Relaxed structures from a DFT study of interstitial Ta in WO3 (P21/c)

They can include metastable forms and reference structures, such as a clean host or a free molecule. Learned potentials proposed many of the starting structures, and made any amorphous part.

A periodic cell (O48TaW16, charge +5), relaxed in r2SCAN:
65
Lattice="0 -10.3897 0 10.5708 0 0.0118 5.0934 -5.1948 7.7434" pbc="T T T"
O 9.294 -6.789 0.048
O 3.97 -1.847 0.025
O 6.233 -8.721 0.111
O 9.58 -1.309 0.117
O 4.737 -10.087 1.404
O 2.944 -8.094 1.384
O 2.374 -5.434 1.604
W 1.411 -3.914 1.649
O 2.263 -10.652 1.704
O 7.638 -10.601 1.687
W 1.179 -9.217 1.714
O 7.65 -5.42 1.741
O 10.298 -4.882 1.741
W 6.601 -3.96 1.689
O 8.098 -2.792 1.823
W 6.743 -9.084 1.895
O 8.102 -7.986 2.105
O 4.996 -4.953 2.11
W 9.258 -11.805 2.224
W 3.984 -11.707 2.193
O 10.212 -10.132 2.207
O 10.785 -7.505 2.214
W 3.976 -6.471 2.236
W 9.37 -6.375 2.222
O 2.795 -2.8 2.192
O 5.473 -2.328 2.202
O 5.352 -7.629 2.327
O 10.739 -2.383 2.263
O 6.454 -9.435 3.817
O 12.203 -9.028 3.829
O 3.872 -11.298 3.888
O 3.552 -6.38 3.929
O 9.154 -6.109 3.943
O 11.788 -4.249 3.853
O 6.89 -3.903 3.945
O 8.859 -11.725 4.002
O 5.032 -13.099 5.497
O 10.278 -7.975 5.513
W 6.481 -14.131 5.634
O 10.711 -10.558 5.62
W 6.274 -9.111 5.596
W 11.922 -8.912 5.556
O 4.89 -7.978 5.59
O 7.539 -7.523 5.556
W 11.7 -4.024 5.566
O 12.844 -12.793 5.663
O 5.493 -5.408 5.731
O 10.131 -13.335 5.797
W 9.192 -11.425 5.91
O 5.365 -10.586 6.018
O 8.04 -10.085 6.047
O 12.914 -7.488 5.991
W 14.246 -11.715 6.078
O 13.287 -10.153 6.105
W 9.047 -6.684 6.068
W 14.508 -6.303 6.128
O 10.709 -5.45 6.1
O 13.355 -4.885 6.128
O 7.72 -12.876 6.291
O 8.26 -4.855 6.524
O 5.969 -14.257 7.742
Ta 9.267 -13.948 7.658
O 9.5 -11.882 7.729
O 11.45 -9.002 7.714
O 6.426 -8.724 7.683

A periodic cell (O48TaW16, charge +5), relaxed in r2SCAN:
65
Lattice="0 -10.3897 0 10.5708 0 0.0118 5.0934 -5.1948 7.7434" pbc="T T T"
O 9.262 -6.772 0.024
O 3.916 -1.613 0.047
O 9.506 -1.526 0.019
O 0.883 -9.011 0.054
O 6.265 -3.889 0.053
O 2.433 -5.349 1.496
O 10.302 -4.94 1.533
W 1.258 -3.985 1.526
O 7.701 -10.603 1.639
O 2.811 -8.072 1.558
O 5 -10.189 1.675
W 6.532 -9.254 1.651
O 2.315 -10.608 1.837
O 7.642 -5.409 1.868
O 8.065 -2.869 1.853
W 3.857 -6.708 2.025
W 11.773 -9.213 2.088
O 8.131 -7.992 2.117
W 9.067 -6.473 2.057
W 3.846 -11.767 2.227
O 10.259 -10.142 2.164
O 5.407 -7.605 2.23
O 4.974 -5.006 2.193
O 2.779 -2.812 2.248
O 5.464 -2.326 2.159
W 9.185 -1.515 2.199
W 6.396 -3.927 2.264
O 10.754 -2.426 2.251
O 10.968 -7.318 2.365
O 3.096 -6.57 3.729
O 6.568 -9.419 3.772
O 9.443 -6.141 3.844
O 8.877 -11.711 3.919
O 3.883 -11.338 3.927
O 12.1 -8.857 3.861
O 11.792 -4.672 3.917
O 6.706 -3.933 3.988
Ta 11.52 -6.708 4.207
O 10.321 -7.921 5.363
O 7.652 -7.54 5.444
O 12.844 -12.727 5.481
W 6.679 -9.114 5.495
O 4.894 -8.056 5.505
O 10.201 -13.301 5.58
O 4.868 -13.164 5.573
O 10.621 -10.617 5.638
O 5.314 -5.445 5.658
W 11.968 -3.875 5.658
O 12.682 -7.422 5.829
O 8.023 -10.195 5.94
O 10.745 -5.598 5.914
W 6.222 -14.26 6.043
O 7.517 -12.809 6.043
W 9.109 -11.923 5.996
W 14.454 -11.533 6.042
O 5.374 -10.561 6.031
W 14.467 -6.671 6.034
O 13.372 -4.931 6.023
O 13.271 -10.096 6.065
W 11.609 -9.211 6.085
W 9.011 -6.379 6.102
O 7.955 -4.954 6.133
O 11.676 -14.033 7.635
O 6.441 -8.669 7.593
O 9.389 -11.775 7.739

A periodic cell (O48TaW16, charge +5), relaxed in r2SCAN:
65
Lattice="0 -10.3897 0 10.5708 0 0.0118 5.0934 -5.1948 7.7434" pbc="T T T"
O 9.374 -6.777 0.045
O 3.957 -1.793 0.013
O 6.291 -8.722 0.098
O 9.455 -1.405 0.099
O 4.799 -10.1 1.426
O 2.966 -8.16 1.428
O 2.35 -5.466 1.615
O 2.275 -10.675 1.657
O 7.615 -10.641 1.696
W 1.176 -9.247 1.684
O 7.655 -5.478 1.729
W 6.584 -4.031 1.689
W 1.414 -3.928 1.65
O 10.299 -4.894 1.768
W 6.77 -9.098 1.892
O 8.085 -2.854 1.926
O 4.964 -5.004 2.011
O 10.199 -10.156 2.077
O 8.15 -8.026 2.089
W 3.993 -11.736 2.172
O 10.806 -7.522 2.228
W 3.948 -6.533 2.212
W 9.39 -6.398 2.226
O 2.81 -2.83 2.185
O 5.467 -2.373 2.173
O 10.748 -2.392 2.217
W 9.245 -1.456 2.171
O 5.38 -7.629 2.288
O 6.482 -9.389 3.826
O 12.131 -9.152 3.809
O 3.905 -11.316 3.864
O 3.559 -6.408 3.913
O 11.779 -4.186 3.871
O 6.782 -4.072 3.921
O 8.942 -11.647 3.961
O 9.171 -6.127 3.954
O 4.918 -13.209 5.479
W 11.953 -9.046 5.549
O 10.24 -8.038 5.542
O 7.508 -7.472 5.546
O 12.84 -12.748 5.622
W 6.388 -8.907 5.576
O 4.845 -8.017 5.598
W 6.485 -3.774 5.619
W 11.794 -3.802 5.563
O 10.696 -10.612 5.707
O 10.071 -13.365 5.818
O 5.394 -5.443 5.803
O 7.521 -12.705 5.928
W 9.121 -11.435 5.881
O 12.841 -7.534 5.899
O 5.432 -10.595 6.031
W 14.525 -11.645 6.079
O 13.325 -10.189 6.055
O 8.056 -10.039 6.06
W 9.248 -6.625 6.06
W 14.423 -6.337 6.105
O 13.254 -4.926 6.125
O 10.615 -5.397 6.207
O 8.154 -4.742 6.551
O 5.995 -14.182 7.714
Ta 9.333 -14.037 7.675
O 9.352 -11.994 7.695
O 11.508 -9.022 7.711
O 6.424 -8.732 7.685

A periodic cell (O120TaW40, charge +5), relaxed in r2SCAN:
161
Lattice="5.0934 -10.3897 7.7434 -10.3788 -5.1948 -7.7494 5.4774 -10.3897 -7.7316" pbc="T T T"
W -3.478 -14.307 -13.807
O -3.504 -14.474 -11.665
O -6.308 -11.355 -11.58
O -1.223 -16.73 -11.519
W -3.674 -14.117 -9.958
O -5.245 -13.188 -9.963
O 0.025 -13.178 -9.953
O -0.02 -18.408 -9.885
W 1.548 -14.151 -9.939
O -2.572 -12.709 -9.814
O -2.658 -18.013 -9.729
O -4.779 -15.799 -9.685
O 0.467 -15.8 -9.643
W -0.99 -22.062 -9.399
O -2.282 -20.647 -9.371
W -1.058 -16.761 -9.407
O -2.204 -15.36 -9.412
W -6.354 -11.631 -9.414
W -1.019 -11.531 -9.404
O -4.782 -10.619 -9.439
O -7.479 -10.197 -9.443
O -2.155 -10.116 -9.429
O 1.516 -19.151 -7.774
O -3.884 -14.066 -7.809
O 1.35 -14.117 -7.759
O -3.78 -8.754 -7.766
O -1.085 -22.436 -7.696
O -0.984 -17.049 -7.668
O -6.378 -11.998 -7.705
O -1.015 -11.915 -7.695
O 4.381 -11.838 -7.684
O -6.299 -6.719 -7.69
O 2.593 -20.991 -6.058
O -0.106 -20.55 -6.052
W 1.484 -19.571 -6.073
O -2.699 -15.825 -6.081
W -3.698 -14.32 -6.079
O -2.692 -10.581 -6.06
O 2.615 -10.571 -6.054
W -3.796 -9.163 -6.06
W 1.54 -9.108 -6.075
O -8.009 -5.442 -6.086
O 2.573 -15.809 -6.003
O 5.149 -15.374 -5.967
W 1.605 -14.294 -6.038
O -5.381 -10.173 -6.036
O -0.072 -10.128 -5.971
O -2.316 -18.421 -5.768
O 3.012 -13.142 -5.828
O 5.211 -10.127 -5.769
O 3.044 -23.571 -5.731
O -0.07 -15.296 -5.734
O -2.303 -13.168 -5.745
O -7.631 -8.055 -5.669
O -5.464 -4.97 -5.73
O -4.936 -12.803 -5.554
W -1.053 -11.67 -5.554
W 4.241 -11.662 -5.571
O 2.988 -7.973 -5.584
O 0.369 -7.526 -5.572
W -1.173 -6.569 -5.551
O 0.395 -23.151 -5.55
W -1.083 -22.136 -5.539
O 2.95 -18.385 -5.531
O 0.342 -17.981 -5.537
W 4.131 -16.982 -5.461
W -1.027 -16.817 -5.543
O 0.376 -12.759 -5.502
O 5.642 -12.777 -5.539
W -6.378 -11.731 -5.538
O -2.335 -7.983 -5.488
O -4.956 -7.598 -5.512
W -6.488 -6.65 -5.502
O 1.407 -19.807 -3.898
O -3.731 -14.513 -3.942
O -3.901 -9.421 -3.894
O 1.458 -9.37 -3.92
O -1.203 -6.08 -3.87
O -3.628 -3.981 -3.939
O 4.051 -21.779 -3.839
O -1.366 -16.714 -3.823
O 4.047 -16.564 -3.75
O 6.697 -14.575 -3.848
O 1.73 -14.423 -3.796
O 3.9 -11.603 -3.773
O -6.501 -11.363 -3.827
O -1.274 -11.387 -3.835
O -0.09 -13.145 -2.255
O -0.205 -7.979 -2.251
W 6.796 -19.465 -2.229
W 1.307 -19.448 -2.19
O -0.204 -18.44 -2.155
O 5.172 -18.402 -2.179
O 7.821 -17.983 -2.2
O 2.441 -17.914 -2.176
W -3.864 -14.208 -2.226
O -5.433 -13.21 -2.204
W -3.951 -8.967 -2.203
W 1.302 -8.952 -2.226
O -2.794 -7.569 -2.204
O 2.512 -7.578 -2.156
W 1.347 -3.869 -2.169
O -0.195 -2.866 -2.198
O -2.814 -18.031 -2.088
W 6.725 -14.3 -2.128
W 1.327 -14.217 -2.1
O -2.736 -12.805 -2.085
O 4.981 -13.374 -1.982
O 0.31 -15.858 -1.906
O -4.979 -15.845 -1.947
O -2.803 -2.375 -1.902
W 4.068 -11.492 -1.831
O 5.625 -20.975 -1.744
O 8.251 -20.564 -1.726
W -1.249 -16.829 -1.677
O -2.391 -15.411 -1.692
W -1.243 -11.545 -1.678
O -5.032 -10.588 -1.67
O 0.307 -10.57 -1.75
O -2.404 -10.175 -1.681
O 2.918 -10.164 -1.672
W -1.293 -6.387 -1.653
O 0.292 -5.442 -1.721
O -2.411 -4.979 -1.664
W 4.041 -17.072 -1.639
O 2.58 -12.911 -1.56
O 5.402 -15.741 -1.452
O 2.978 -15.305 -1.208
Ta 4.164 -14.087 -0.185
O 6.627 -19.173 -0.052
O -4.066 -14.077 -0.063
O 1.288 -8.746 -0.075
O 1.231 -3.659 -0.06
O 0.875 -14.203 -0.021
O 4.359 -12.011 -0.025
O -1.207 -11.941 0.028
O -1.31 -6.803 0.045
O 3.923 -17.479 0.05
O 6.247 -13.924 0.06
O 4.763 -15.316 1.366
O 2.97 -13.353 1.375
O 2.382 -10.634 1.573
W 1.36 -9.126 1.633
O 2.272 -15.869 1.657
O 7.629 -15.828 1.654
W 1.156 -14.443 1.695
O -0.266 -10.129 1.738
O 2.355 -5.447 1.7
W 1.24 -4.047 1.655
W 6.694 -14.321 1.844
O 5.009 -10.214 1.898
W 3.986 -11.702 2.139
O 2.791 -7.999 2.123
O 0.256 -12.722 2.196
W -1.228 -11.67 2.174
O 0.157 -7.594 2.215
O 5.388 -12.853 2.318
O 6.496 -14.655 3.802
O 3.589 -11.603 3.848
O 1.308 -9.432 3.794
W 3.91 -11.65 6.048

A periodic cell (O48TaW16, charge +5), relaxed in r2SCAN:
65
Lattice="0 -10.3897 0 10.5708 0 0.0118 5.0934 -5.1948 7.7434" pbc="T T T"
O 9.269 -6.994 0.011
O 1.688 -3.725 0.043
O 8.96 -1.768 0.035
O 3.706 -6.672 0.114
O 6.795 -3.502 0.086
O 3.966 -1.649 0.08
Ta 8.845 -3.8 0.155
O 10.172 -4.777 1.276
O 7.826 -5.264 1.436
O 10.246 -10.171 1.629
W 1.08 -9.047 1.638
O 2.343 -10.582 1.728
O 5.028 -10.192 1.684
W 6.476 -9.069 1.707
O 4.937 -4.957 1.721
W 1.375 -3.793 1.748
O 5.415 -7.538 1.936
W 6.298 -3.866 1.882
O 10.792 -2.32 1.942
O 7.697 -10.549 2.013
O 10.76 -7.489 2.102
O 2.339 -5.441 2.072
O 8.238 -2.917 2.06
W 3.776 -11.542 2.225
O 2.759 -8.098 2.233
W 3.762 -6.638 2.215
W 9.109 -6.493 2.159
O 5.458 -2.343 2.229
W 9.146 -11.68 2.253
O 8.015 -7.9 2.265
O 2.841 -2.793 2.304
O 11.702 -9.521 3.844
O 6.59 -4.316 3.787
O 11.528 -4.102 3.843
O 6.188 -9.19 3.894
O 9.178 -6.089 3.851
O 9.302 -11.538 3.974
O 3.817 -11.262 3.951
O 4.051 -6.488 4.009
O 4.894 -13.37 5.509
O 7.55 -12.828 5.537
O 12.8 -12.778 5.543
W 11.714 -9.091 5.531
O 12.837 -7.685 5.513
W 6.433 -9.031 5.615
O 10.164 -8.088 5.597
O 7.503 -7.583 5.595
W 6.6 -3.924 5.559
W 11.645 -3.783 5.571
O 10.111 -13.234 5.836
O 7.917 -10.225 5.826
O 13.242 -5.031 5.923
W 14.536 -11.871 6.045
W 14.38 -6.387 5.967
W 9.1 -11.596 6.146
O 5.37 -10.751 6.092
W 9.179 -6.526 6.113
O 5.335 -5.502 6.114
O 10.624 -5.453 6.085
O 7.962 -5.055 6.052
O 10.615 -10.619 6.207
O 4.75 -8.316 6.257
O 13.324 -10.12 6.38
O 11.827 -14.103 7.736
O 6.384 -13.988 7.666

A periodic cell (O120TaW40, charge +5), relaxed in r2SCAN:
161
Lattice="5.0934 -10.3897 7.7434 -10.3788 -5.1948 -7.7494 5.4774 -10.3897 -7.7316" pbc="T T T"
W -3.809 -14.209 -13.816
O -3.768 -14.537 -11.665
O -1.024 -16.544 -11.595
O -6.262 -11.302 -11.553
O -2.622 -17.957 -9.981
W -3.759 -14.165 -9.95
O -2.651 -12.723 -9.953
O -0.009 -18.41 -9.946
O 0.002 -13.327 -9.94
O -5.318 -13.197 -9.875
O -2.233 -20.567 -9.489
O -2.223 -15.355 -9.501
W -0.923 -11.838 -9.476
O -7.517 -10.201 -9.477
W -1.07 -21.999 -9.417
W -1.066 -16.754 -9.424
O -4.836 -15.795 -9.415
O 0.473 -15.826 -9.428
W -6.361 -11.614 -9.385
O 0.492 -10.719 -9.402
O -4.816 -10.612 -9.349
O -2.114 -10.104 -9.163
O 1.509 -19.166 -7.814
O -3.752 -13.982 -7.794
O 1.556 -14.024 -7.794
O -1.095 -12.146 -7.753
O -1.188 -22.34 -7.7
O -1.165 -17.169 -7.721
O -6.489 -12.009 -7.684
O 4.054 -11.92 -7.696
O -3.54 -8.67 -7.716
O -6.475 -6.776 -7.701
Ta -1.51 -8.978 -7.647
O -0.153 -9.888 -6.524
O -2.503 -10.433 -6.353
O -0.112 -20.494 -6.056
W 1.474 -19.545 -6.094
O -0.085 -15.344 -6.054
W -3.885 -14.394 -6.091
W 1.416 -14.3 -6.072
O -5.333 -10.182 -6.096
O 5.144 -10.126 -6.06
W 1.658 -9.082 -6.056
O 2.575 -20.965 -6.045
O -2.682 -15.753 -5.994
O 5.191 -15.353 -6.013
O -8.059 -5.36 -5.986
O 2.6 -15.754 -5.915
O 2.535 -10.627 -5.902
W -4.007 -9.044 -5.882
O 0.39 -12.675 -5.67
O -2.119 -8.08 -5.74
O 0.455 -7.482 -5.685
O 2.954 -23.574 -5.569
O 0.348 -23.068 -5.634
O -2.3 -18.377 -5.581
O 2.971 -18.37 -5.557
O 0.384 -17.943 -5.594
W 4.085 -16.934 -5.576
O 2.998 -13.197 -5.554
O -4.942 -12.78 -5.606
O 5.69 -12.744 -5.646
W -1.225 -11.745 -5.628
O -7.588 -8 -5.556
O -4.921 -7.542 -5.632
W -6.666 -6.442 -5.584
W -1.229 -21.962 -5.53
W -1.134 -16.939 -5.541
O -2.347 -13.105 -5.538
W -6.501 -11.841 -5.535
W 4.147 -11.804 -5.532
O 3.044 -7.982 -5.471
W -1.063 -6.485 -5.545
O -3.817 -9.396 -3.983
O 1.26 -9.363 -3.966
O -3.873 -4.256 -3.956
O 1.384 -19.845 -3.9
O 6.426 -19.642 -3.878
O -3.949 -14.585 -3.93
O 1.349 -14.558 -3.913
O 6.632 -14.591 -3.912
O -1.21 -11.263 -3.94
O 4.062 -21.767 -3.822
O 4.189 -16.74 -3.759
O -1.181 -16.591 -3.824
O -6.484 -11.371 -3.845
O 4.157 -11.445 -3.816
O -1.175 -6.258 -3.82
W 1.307 -19.434 -2.202
W 6.673 -19.422 -2.157
O -2.787 -17.981 -2.209
O 2.513 -18.045 -2.204
O 7.691 -17.934 -2.214
W -3.952 -14.169 -2.229
W 6.692 -14.194 -2.208
W 1.288 -14.142 -2.209
O -5.524 -13.21 -2.157
O -0.244 -13.188 -2.206
O -2.825 -12.762 -2.249
O 2.47 -12.788 -2.188
W 1.427 -9.069 -2.237
W -3.949 -8.973 -2.19
O -2.824 -7.581 -2.179
O 2.477 -7.593 -2.23
W -3.772 -3.926 -2.238
W 1.375 -3.797 -2.201
O -2.811 -2.406 -2.228
O -0.169 -18.411 -2.12
O 5.08 -13.249 -2.074
O -0.201 -8.058 -2.059
O -0.204 -2.826 -2.08
O 8.127 -20.592 -1.886
O 2.869 -10.21 -1.851
W 4.017 -16.756 -1.814
O -2.366 -5.024 -1.79
W -1.265 -16.759 -1.667
O 5.55 -15.863 -1.653
O -5.051 -15.78 -1.673
O 0.265 -15.791 -1.673
O -2.432 -15.376 -1.738
O 2.897 -15.401 -1.726
W 4.078 -11.657 -1.678
W -1.283 -11.569 -1.694
O -5.038 -10.593 -1.72
O 0.25 -10.609 -1.716
O -2.442 -10.171 -1.744
W -1.153 -6.514 -1.658
O 0.273 -5.432 -1.675
O 4.976 -18.687 -1.572
O 1.337 -14 -0.064
O 6.654 -13.983 -0.054
O -3.989 -13.943 -0.061
O 1.386 -8.849 -0.051
O 1.347 -3.62 -0.053
O 6.982 -19.177 -0.015
O 3.808 -17.365 0.021
O -1.367 -11.98 0.007
O 3.869 -11.943 0.04
O -1.391 -6.765 0.069
O -0.284 -15.386 1.643
O 4.997 -15.33 1.648
W 1.243 -14.418 1.645
O -0.316 -10.181 1.64
O 4.984 -10.177 1.646
O 2.409 -15.814 1.72
W 6.513 -14.215 1.67
W 1.169 -9.157 1.658
O 2.411 -5.401 1.715
W 1.267 -3.995 1.658
O 7.638 -15.779 1.787
O 2.349 -10.576 1.849
O 0.155 -7.535 2.024
O 0.167 -12.788 2.145
O 5.454 -12.732 2.062
O 2.781 -13.205 2.182
W -1.361 -11.81 2.193
W 3.828 -11.744 2.194
O 2.742 -8.022 2.256
O 6.422 -14.548 3.826
O 3.952 -11.437 3.909
W 3.861 -11.63 6.06

A periodic cell (O48TaW16, charge +5), relaxed in r2SCAN:
65
Lattice="0 -10.3897 0 10.5708 0 0.0118 5.0934 -5.1948 7.7434" pbc="T T T"
O 6.504 -8.693 0.013
O 9.252 -6.839 0.014
O 3.961 -1.668 0.023
O 4.03 -6.855 0.079
O 9.188 -1.693 0.11
O 5.051 -5.004 1.612
O 10.347 -4.944 1.628
W 6.537 -3.982 1.587
W 1.117 -3.751 1.648
O 2.411 -10.558 1.659
O 7.686 -10.512 1.685
O 10.28 -10.187 1.727
O 5.019 -10.145 1.75
W 1.213 -9.242 1.715
W 6.499 -9.106 1.707
O 2.375 -5.333 1.725
O 7.749 -5.321 1.657
W 3.701 -6.451 2.055
W 3.955 -11.797 2.224
O 2.795 -7.973 2.16
O 8.083 -7.935 2.231
O 10.799 -7.554 2.164
W 9.277 -6.569 2.196
O 2.752 -2.775 2.174
O 10.673 -2.313 2.222
W 9.045 -11.711 2.291
O 7.988 -2.758 2.322
O 5.455 -2.426 2.25
O 5.614 -7.431 2.52
O 11.792 -9.408 3.805
O 11.76 -4.223 3.848
O 3.827 -11.366 3.92
O 6.569 -9.514 3.905
O 4.016 -6.085 3.857
O 9.198 -6.094 3.89
O 9.093 -11.297 3.991
O 6.508 -4.646 3.997
Ta 6.029 -6.516 4.231
O 7.441 -7.401 5.281
O 5.003 -7.878 5.375
O 4.891 -13.203 5.488
W 11.643 -8.992 5.514
O 10.14 -8.033 5.49
O 12.875 -7.589 5.529
O 10.161 -13.223 5.565
O 12.818 -12.815 5.586
O 7.557 -12.746 5.569
W 6.468 -9.29 5.637
W 11.693 -3.908 5.551
W 6.396 -14.094 5.757
O 5.3 -10.585 6.039
O 5.372 -5.531 5.965
W 9.207 -11.682 6.082
W 14.207 -11.644 6.063
O 10.65 -10.611 6.059
O 13.196 -10.185 6.096
W 9.081 -6.375 6.086
O 10.668 -5.444 6.079
O 8.005 -4.961 6.144
O 13.255 -4.992 6.142
O 8.014 -10.157 6.154
W 14.255 -6.487 6.174
O 6.318 -13.996 7.649
O 11.672 -8.701 7.652
O 6.371 -8.639 7.662

A periodic cell (O120TaW40, charge +5), relaxed in r2SCAN:
161
Lattice="5.0934 -10.3897 7.7434 -10.3788 -5.1948 -7.7494 5.4774 -10.3897 -7.7316" pbc="T T T"
W -3.647 -14.377 -13.84
O -3.706 -14.598 -11.645
O -1.063 -16.567 -11.549
O -6.308 -11.348 -11.51
O -0.002 -18.433 -9.962
O -2.619 -17.986 -9.893
W 1.465 -14.361 -9.932
W -3.817 -14.216 -9.942
O -5.296 -13.189 -9.915
O 0.005 -13.225 -9.92
O -2.607 -12.799 -9.897
O 0.443 -15.855 -9.469
W -1.266 -22.074 -9.354
O -2.22 -20.572 -9.393
W -1.193 -16.82 -9.402
O -4.822 -15.795 -9.424
O -2.235 -15.367 -9.367
W -1.104 -11.712 -9.417
W -6.351 -11.548 -9.41
O -4.814 -10.601 -9.421
O -7.491 -10.17 -9.373
O -2.209 -10.202 -9.449
O 1.436 -19.186 -7.833
O 1.494 -13.997 -7.796
O -3.735 -8.73 -7.808
O -1.179 -22.436 -7.656
O -1.121 -17.227 -7.704
O -3.839 -13.893 -7.718
O -1.132 -12.03 -7.702
O 4.078 -12.007 -7.691
O -6.341 -6.838 -7.686
O -6.358 -12.018 -7.649
O 2.581 -20.952 -6.076
O -2.67 -15.729 -6.07
W 1.452 -14.385 -6.084
O -2.649 -10.557 -6.051
O -5.32 -10.177 -6.104
O -0.071 -10.15 -6.109
O 5.212 -10.162 -6.076
W -3.817 -9.163 -6.121
W 1.353 -9.045 -6.083
O -7.955 -5.364 -6.076
O -0.084 -20.562 -6.029
W 1.422 -19.576 -6.043
O 2.628 -15.758 -6.04
O -0.074 -15.369 -6.045
O 5.216 -15.351 -6.027
W -3.829 -14.359 -6.028
O 2.572 -10.517 -6.021
O -5.349 -5.002 -6.039
W -6.658 -11.669 -5.713
O 0.346 -23.157 -5.551
O 2.957 -18.369 -5.585
O -2.334 -18.329 -5.553
O 0.365 -17.968 -5.565
O 0.407 -12.745 -5.579
O 5.618 -12.683 -5.584
O -7.604 -7.983 -5.569
O 0.338 -7.533 -5.574
O 2.941 -23.556 -5.545
W -1.176 -22.172 -5.478
W -1.161 -16.959 -5.514
W 4.126 -16.979 -5.526
O 2.967 -13.152 -5.535
O -2.283 -13.146 -5.477
W -1.111 -11.762 -5.534
W 3.951 -11.646 -5.528
O -2.342 -7.969 -5.478
O 2.948 -7.963 -5.501
O -4.914 -7.625 -5.48
W -6.43 -6.594 -5.518
W -1.243 -6.519 -5.515
O -4.755 -12.637 -5.227
O 1.422 -19.815 -3.937
O 1.398 -14.58 -3.916
O 6.666 -14.564 -3.894
O -6.361 -11.303 -3.886
O 1.371 -9.376 -3.901
O -3.892 -4.239 -3.92
O 4.048 -21.75 -3.839
O -1.206 -16.564 -3.803
O 4.07 -16.576 -3.819
O -3.814 -14.73 -3.848
O -1.159 -11.287 -3.837
O 4.028 -11.312 -3.812
O -3.866 -9.847 -3.778
O -1.228 -6.135 -3.808
Ta -4.354 -11.751 -3.506
O -2.928 -12.609 -2.489
O -5.369 -13.097 -2.374
W 6.523 -19.482 -2.209
W 1.453 -19.442 -2.218
O -0.155 -18.43 -2.158
O 5.097 -18.387 -2.175
O 2.503 -17.981 -2.218
O 7.794 -18.015 -2.188
W 1.314 -14.157 -2.22
W 6.556 -14.205 -2.178
O -0.241 -13.21 -2.218
O 5.077 -13.184 -2.17
O 2.477 -12.762 -2.163
W 1.346 -8.961 -2.199
O -0.208 -7.987 -2.177
O -2.818 -7.598 -2.245
O 2.494 -7.565 -2.155
W 1.344 -3.735 -2.178
O -0.18 -2.772 -2.157
O -2.843 -2.42 -2.156
O -2.775 -17.932 -2.143
W -3.898 -14.515 -2.102
W -3.95 -8.936 -2.03
O -5.008 -10.745 -1.811
O 5.535 -21.015 -1.706
O 8.123 -20.564 -1.665
W -1.13 -16.907 -1.66
W 3.994 -16.761 -1.654
O -5.072 -15.789 -1.686
O 0.295 -15.799 -1.686
O 5.565 -15.805 -1.679
O 2.867 -15.365 -1.691
W -1.236 -11.567 -1.669
O 2.864 -10.162 -1.674
W -1.2 -6.375 -1.664
O 0.289 -5.376 -1.651
O -2.417 -5.001 -1.712
O -2.342 -15.352 -1.648
W 3.984 -11.572 -1.638
O 0.275 -10.595 -1.647
O -2.393 -10.174 -1.619
O -3.966 -13.914 -0.086
O 1.276 -13.946 -0.057
O 6.587 -19.098 -0.05
O 3.929 -17.192 0.045
O 6.576 -13.967 -0.029
O -1.36 -12.07 0.01
O 1.307 -8.745 -0.046
O -1.33 -6.804 0.03
O 1.294 -3.538 -0.018
O 3.961 -11.964 0.065
W 1.228 -14.332 1.65
O -0.301 -10.188 1.634
W 1.213 -9.2 1.647
O 2.407 -15.753 1.685
O 7.707 -15.745 1.735
O 5.011 -15.361 1.724
W 6.531 -14.363 1.684
O 2.401 -10.562 1.693
W 1.096 -3.766 1.709
O 5.006 -10.113 1.778
O 2.375 -5.37 1.776
O 2.762 -13.162 2.18
O 0.16 -12.772 2.177
O 5.445 -12.75 2.196
W -1.376 -11.785 2.192
W 3.921 -11.762 2.236
O 2.806 -7.989 2.198
O 0.187 -7.573 2.173
O 1.168 -9.419 3.809
O 6.513 -14.558 3.87
O 3.836 -11.37 3.949
W 3.615 -11.697 6.062
